Monoclinic Cd2Ga2Sn3 from first principles

Cd2Ga2Sn3 was derived from In2Ga2Sn3 (P-1) by replacing In by Cd, then rearranging the Ga and Cd atoms into a pattern of space group P-1.

We optimised the atoms and lattice with plane-wave r2SCAN in our DFT code, keeping the symmetry. For comparison we relaxed it with PBEsol (our DFT code) and the machine-learned potential PET-OMAD-S.

Computing times, on virtual CPUs of a shared AMD EPYC server
Method | k-points | One run
r2SCAN (our DFT code) | 8×8×7 | 2.9 min on 4 CPUs
r2SCAN (VASP) | 8×8×7 | not given
PBEsol (our DFT code) | 8×8×7 | 3.6 min on 2 CPUs
HSE06 (our DFT code) | 8×8×7 | 3 min on 16 CPUs
HSE12 (our DFT code) | 8×8×7 | 3.4 min on 16 CPUs
PET-OMAD-S | n/a | under 1 s on 1 CPU
One run is the wall time to compute the 14-atom cell from scratch, at fixed geometry with those k-points, plus any analysis of its bands, orbitals and charges, which differs between methods.

The density of states is a broadened average over interpolated bands, and can be 20% or more from the value at the Fermi level itself. The k-mesh alone changes the proportions of a cell here by 6.6%, so axial ratios and single lattice constants are uncertain by about that much. The k-mesh alone can make changes of about 3% in the density of states, so its trend here is hardly resolved.

Formation energy (eV/atom): r2SCAN gives 0.143, PBEsol gives 0.062, PET-OMAD-S gives 0.060
Volume per atom (Å³): r2SCAN gives 24.20, PBEsol gives 23.58, PET-OMAD-S gives 23.51
Density of states within 0.4 eV of E_F (states/eV per atom): r2SCAN gives 0.42, PBEsol gives 0.44

It has no band gap in r2SCAN. It has none in HSE06 or HSE12 either.

At 0 K, PBEsol finds no imaginary vibration at the zone centre, though PET-OMAD-S finds almost no stiffness against one strain. In r2SCAN another ordering, of space group P-1, lies 4 meV/atom lower.

data_Cd2Ga2Sn3
_symmetry_space_group_name_H-M 'C2/c'
_symmetry_Int_Tables_number 15
_cell_length_a 8.569
_cell_length_b 10.994
_cell_length_c 8.251
_cell_angle_alpha 90
_cell_angle_beta 119.32
_cell_angle_gamma 90
loop_
_atom_site_label
_atom_site_fract_x
_atom_site_fract_y
_atom_site_fract_z
Ga1 0.1908 0.134 0.1045
Cd1 0.2575 0.3563 0.3848
Sn1 0 0.0062 0.75
Sn2 0.4892 0.135 0.0309